PbWO5 (I4mm)

PbWO5 was modelled from SnWO5 (I4mm; itself made from Ta2O5 by substitution) by replacing Sn by Pb.

How was it computed?
Structure relaxed by PBEsol in the program VASP. Also run on that structure: the hybrid HSE06@PBE (GPAW) and LAK (VASP). Relaxed separately: the machine-learned potential CHGNet 0.3.0.

Computing times, on virtual CPUs of a shared server
Method | k-points | One run
PBEsol (VASP) | 7×7×7 | not given
LAK (VASP) | 7×7×7 | not given
HSE06@PBE (GPAW) | 4×4×4 | 6.8 min on 4 CPUs
CHGNet 0.3.0 | n/a | under 1 s on 1 CPU
One run is the wall time to compute the 7-atom cell from scratch, at fixed geometry with those k-points, plus any analysis of its bands, orbitals and charges, which differs between methods.

A machine-learned potential finds that this structure, once disturbed, distorts and gains at least 84 meV per atom. Spin-orbit coupling is left out of the properties listed below, though the crystal holds Pb and W.

Where are the atoms?
The crystal is tetragonal, I4mm (No. 107), with a = 5.442 Å, c = 9.484 Å. Its sites are O 2a (0, 0, 0.014), 8c (0.235, 0.235, 0.249); Pb 2a (0, 0, 0.789); W 2a (0, 0, 0.202). Pb has 5 O at 2.07 to 2.13 Å; W has 5 O at 1.79 to 1.86 Å.

What does the calculation predict?
Property | Method and value
Band gap (eV) | PBEsol gives 0.48, HSE06@PBE gives 2.27, LAK gives 0.99
Formation energy (eV/atom) | PBEsol gives −1.380
Volume per atom (Å³) | PBEsol gives 20.06, CHGNet 0.3.0 gives 20.31
Harmonic-mean electron mass (m_e) | PBEsol gives 0.538

In PBEsol the gap is indirect; the valence edge is mainly O p; the conduction edge is mainly Pb s, O p and W d.

What is known of its stability?
At 0 K, CHGNet 0.3.0 finds it unstable, with imaginary vibration at the zone centre (down to 108i cm⁻¹).